Computed properties of Fe6Co (R-3m)

The starting structure is a calculated one from the Alexandria database (agm003258709).

How was it computed?
PBEsol: plane-wave DFT (our DFT code), gave the structure
HSE06: hybrid DFT (our DFT code), at the PBEsol geometry
PET-OMat-S: machine-learned potential, relaxed for itself
r2SCAN: meta-GGA DFT (VASP), at the PBEsol geometry

Computing times, on virtual CPUs of a shared AMD EPYC server
Method | k-points | One run
PBEsol (our DFT code) | 11×11×11 | 97 s on 1 CPU
r2SCAN (VASP) | 11×11×11 | not given
HSE06 (our DFT code) | 10×10×10 | 68 s on 16 CPUs
HISS (our DFT code) | 10×10×10 | 71 s on 16 CPUs
PET-OMat-S | n/a | under 1 s on 1 CPU
PBEsol+DMFT (w2dynamics) | 10×10×10 | not given
One run is the wall time to compute the 7-atom cell from scratch, at fixed geometry with those k-points, plus any analysis of its bands, orbitals and charges, which differs between methods. DMFT's k-points and times are for primitive cells, which can have fewer atoms, and one run covers its bands and all the iterations of its loop.

HSE06 tends to make a metal's bands too wide and its moments too large, so a GGA is often nearer to measurement. The density of states is a broadened average over interpolated bands, and can be 20% or more from the value at the Fermi level itself. Bulk Fe6Co was computed with parallel spins. At its relaxed geometry under PBEsol, the lower of two antiparallel starts ends about 95 meV per magnetic atom higher, and no other order was tried.

Where are the atoms?
The crystal is trigonal (R-3m). Its primitive cell in POSCAR format:
Fe6Co
1.0
-3.9562 0 0
1.9781 3.4262 0
1.9781 -1.1421 -5.6582
Fe Co
6 1
Direct
0.715 0.8575 0.5725
0.285 0.1425 0.4275
0.4282 0.7141 0.1424
0.5718 0.2859 0.8576
0.1422 0.5711 0.7133
0.8578 0.4289 0.2867
0 0 0

What does the calculation predict?
Property | PBEsol | HSE06 | PET-OMat-S | r2SCAN
Formation energy (eV/atom) | −0.004 | n/a | −0.020 | n/a
Spin moment per atom (μB) | 2.23 | 2.62 | n/a | 2.45
Volume per atom (Å³) | 10.96 | n/a | 11.49 | n/a
Bulk modulus (GPa) | 209 | n/a | 151 | n/a
Density of states at E_F (states/eV per atom) | 0.85 | 0.44 | n/a | 0.54
Shear modulus (GPa) | 99 | n/a | 86 | n/a

It has no band gap in PBEsol, and the states at the Fermi level are mainly Fe d. It has none in HSE06 or HISS either. Dynamical mean-field theory (PBEsol+DMFT in w2dynamics; U = 7.3 eV and J = 0.88 eV on Co d; U = 6.6 eV and J = 0.82 eV on Fe d) describes the paramagnet at 600 K. Such results depend on U and J. The paramagnet is a bad metal, in which d electrons of Fe scatter too strongly to form quasiparticles, so it has no mass enhancement. It has unscreened d moments of up to 1.9 μB.

What is known of its stability?
At 0 K, PBEsol finds no imaginary vibration at the zone centre.